Relaxed structures: AlP

The crystal structure of AlP was changed from wurtzite to rocksalt, zinc blende or WC type. The composition was held, and the atoms and the lattice relaxed within each structure's symmetry.

AlP (P63mc), relaxed in SCAN (VASP):
{"group": "P6_3mc", "cell": {"a": 3.855, "c": 6.343}, "sites": [["Al", "2b", "1/3", "2/3", 0.4995], ["P", "2b", "1/3", "2/3", 0.1255]]}

AlP (Fm-3m), relaxed in LDA (Quantum ESPRESSO):
{"group": "Fm-3m", "cell": {"a": 5.006}, "sites": [["Al", "4a", 0, 0, 0], ["P", "4b", 0, 0, 0.5]]}

AlP (Fm-3m), relaxed in SCAN (VASP):
{"group": "Fm-3m", "cell": {"a": 5.032}, "sites": [["Al", "4a", 0, 0, 0], ["P", "4b", 0, 0, 0.5]]}

AlP (P-6m2), unstable to distortion according to a learned potential, relaxed in r2SCAN (our DFT code):
{"group": "P-6m2", "cell": {"a": 3.562, "c": 3.027}, "sites": [["Al", "1a", 0, 0, 0], ["P", "1d", "1/3", "2/3", 0.5]]}

AlP (P-6m2), unstable to distortion according to a learned potential, relaxed in LDA (Quantum ESPRESSO):
{"group": "P-6m2", "cell": {"a": 3.511, "c": 3.025}, "sites": [["Al", "1a", 0, 0, 0], ["P", "1d", "1/3", "2/3", 0.5]]}

AlP (P-6m2), unstable to distortion according to a learned potential, relaxed in SCAN (VASP):
{"group": "P-6m2", "cell": {"a": 3.551, "c": 3.016}, "sites": [["Al", "1a", 0, 0, 0], ["P", "1d", "1/3", "2/3", 0.5]]}
